Relaxed structures: In3AlP2Sb2

In In3AlP2Sb2, one In atom in 12 (site 3 of 3) was replaced by Cd or Sn. All runs used one cell of 32 atoms, in which the atoms and the lattice relaxed.

Cd substituting for In (site 3 of 3) in In3AlP2Sb2 (Pm), 1 in 12, relaxed in r2SCAN:
32
Lattice="6.1452 -8.4441 0.0126 6.1452 8.4441 0.0126 -6.1272 0 8.7141" pbc="T T T"
In 2.893 -2.109 2.016
In 9.046 -2.079 1.993
In 2.893 2.109 2.016
In 9.046 2.079 1.993
Sb 4.699 -4.232 2.123
Sb -1.414 0 2.139
Sb 4.721 0 2.107
Sb 4.699 4.232 2.123
Sb 1.649 -6.319 4.527
Sb 1.65 -2.035 4.529
Sb 1.65 2.035 4.529
Sb 1.649 6.319 4.527
In -0.157 -4.169 4.599
In 5.968 0 4.606
In -0.157 4.169 4.599
Cd -0.274 0 4.657
P 4.475 -4.238 6.684
Al -2.939 -2.095 6.722
Al 3.225 -2.121 6.689
P -1.722 0 6.72
P 4.476 0 6.68
Al -2.939 2.095 6.722
Al 3.225 2.121 6.689
P 4.475 4.238 6.684
P 1.625 -6.328 8.515
In 0.151 -4.215 8.507
P 1.642 -2.111 8.481
In 0.151 0 8.472
In 6.276 0 8.532
P 1.642 2.111 8.481
In 0.151 4.215 8.507
P 1.625 6.328 8.515

Cd substituting for In (site 3 of 3) in In3AlP2Sb2 (Pm), 1 in 12, relaxed in PBEsol:
32
Lattice="6.1172 -8.3982 0.0121 6.1172 8.3982 0.0121 -6.1 0 8.6666" pbc="T T T"
In 2.875 -2.097 1.999
In 9.002 -2.063 1.974
In 2.875 2.097 1.999
In 9.002 2.063 1.974
Sb 4.676 -4.21 2.117
Sb -1.397 0 2.139
Sb 4.702 0 2.095
Sb 4.676 4.21 2.117
Sb 1.644 -6.286 4.495
Sb 1.637 -2.002 4.499
Sb 1.637 2.002 4.499
Sb 1.644 6.286 4.495
In -0.15 -4.142 4.577
Cd -0.289 0 4.646
In 5.937 0 4.586
In -0.15 4.142 4.577
P 4.458 -4.215 6.647
Al 3.216 -2.11 6.646
Al 3.216 2.11 6.646
P 4.458 4.215 6.647
Al -2.922 -2.087 6.683
P -1.714 0 6.691
P 4.457 0 6.652
Al -2.922 2.087 6.683
P 1.631 -2.101 8.43
In 0.156 0 8.427
P 1.631 2.101 8.43
P 1.611 -6.292 8.466
In 0.147 -4.191 8.464
In 6.251 0 8.487
In 0.147 4.191 8.464
P 1.611 6.292 8.466

Sn substituting for In (site 3 of 3) in In3AlP2Sb2 (Pm), 1 in 12, relaxed in r2SCAN:
32
Lattice="6.0545 -8.6197 0.019 6.0545 8.6197 0.019 -6.0279 0 8.7659" pbc="T T T"
In 2.875 -2.139 2.007
In 2.875 2.139 2.007
Sb 4.618 -4.304 2.146
In 8.921 -2.165 2.052
Sb 4.634 0 2.132
Sb 10.676 0 2.075
In 8.921 2.165 2.052
Sb 4.618 4.304 2.146
Sb 1.616 -6.467 4.581
Sb 1.624 -2.169 4.579
Sn -0.177 0 4.612
In 5.891 0 4.645
Sb 1.624 2.169 4.579
Sb 1.616 6.467 4.581
In 5.887 -4.298 4.656
In 5.887 4.298 4.656
P 4.388 -4.3 6.735
Al -2.878 -2.171 6.747
P 4.389 0 6.725
Al -2.878 2.171 6.747
P 4.388 4.3 6.735
Al 3.177 -2.142 6.785
P -1.66 0 6.757
Al 3.177 2.142 6.785
In 6.247 0 8.518
P 1.616 -6.46 8.56
In 0.153 -4.31 8.561
P 1.612 -2.159 8.576
In 0.185 0 8.57
P 1.612 2.159 8.576
In 0.153 4.31 8.561
P 1.616 6.46 8.56

Sn substituting for In (site 3 of 3) in In3AlP2Sb2 (Pm), 1 in 12, relaxed in PBEsol:
32
Lattice="6.0137 -8.605 0.02 6.0137 8.605 0.02 -5.9855 0 8.7004" pbc="T T T"
In 8.854 -2.164 2.037
In 2.855 -2.136 1.987
In 2.855 2.136 1.987
In 8.854 2.164 2.037
Sb 4.586 -4.297 2.129
Sb 4.602 0 2.116
Sb 10.598 0 2.071
Sb 4.586 4.297 2.129
Sb 1.601 -6.456 4.548
Sb 1.616 -2.174 4.545
Sb 1.616 2.174 4.545
Sb 1.601 6.456 4.548
In 5.842 -4.289 4.627
Sn -0.16 0 4.576
In 5.85 0 4.621
In 5.842 4.289 4.627
P 4.354 -4.291 6.693
Al -2.843 -2.168 6.693
Al 3.168 -2.137 6.743
P -1.646 0 6.692
P 4.357 0 6.69
Al 3.168 2.137 6.743
Al -2.843 2.168 6.693
P 4.354 4.291 6.693
P 1.602 -6.449 8.494
In 0.16 -4.305 8.492
P 1.592 -2.156 8.515
In 0.188 0 8.497
In 6.216 0 8.46
P 1.592 2.156 8.515
In 0.16 4.305 8.492
P 1.602 6.449 8.494
